Relaxed structures: ScGaO3

Biaxial strain was applied to ScGaO3 in the (0001) plane. Positive strain is tensile. The atoms and the rest of the lattice relaxed, so that the only stress is the imposed one.

ScGaO3 (R32), -2.4% biaxial strain in the (0001) plane, relaxed in PBE:
{"group": "R32", "cell": {"a": 5.076, "c": 14.384}, "sites": [["Ga", "6c", 0, 0, 0.3962], ["O", "9d", 0, 0.6837, 0], ["O", "9e", 0, 0.2923, 0.5], ["Sc", "6c", 0, 0, 0.1041]]}

ScGaO3 (R32), -1.2% biaxial strain in the (0001) plane, relaxed in PBE:
{"group": "R32", "cell": {"a": 5.138, "c": 14.236}, "sites": [["Ga", "6c", 0, 0, 0.3956], ["O", "9d", 0, 0.6845, 0], ["O", "9e", 0, 0.2916, 0.5], ["Sc", "6c", 0, 0, 0.1052]]}

ScGaO3 (R32), +1.2% biaxial strain in the (0001) plane, relaxed in PBE:
{"group": "R32", "cell": {"a": 5.263, "c": 13.949}, "sites": [["Ga", "6c", 0, 0, 0.3946], ["O", "9d", 0, 0.6859, 0], ["O", "9e", 0, 0.2905, 0.5], ["Sc", "6c", 0, 0, 0.1074]]}

ScGaO3 (R32), +2.4% biaxial strain in the (0001) plane, relaxed in PBE:
{"group": "R32", "cell": {"a": 5.325, "c": 13.811}, "sites": [["Ga", "6c", 0, 0, 0.3943], ["O", "9d", 0, 0.6866, 0], ["O", "9e", 0, 0.29, 0.5], ["Sc", "6c", 0, 0, 0.1085]]}

ScGaO3 (R32), +2.4% biaxial strain in the (0001) plane, other dimensions held, relaxed in PBE:
{"group": "R32", "cell": {"a": 5.325, "c": 14.09}, "sites": [["Ga", "6c", 0, 0, 0.3948], ["O", "9d", 0, 0.6864, 0], ["O", "9e", 0, 0.2909, 0.5], ["Sc", "6c", 0, 0, 0.1074]]}
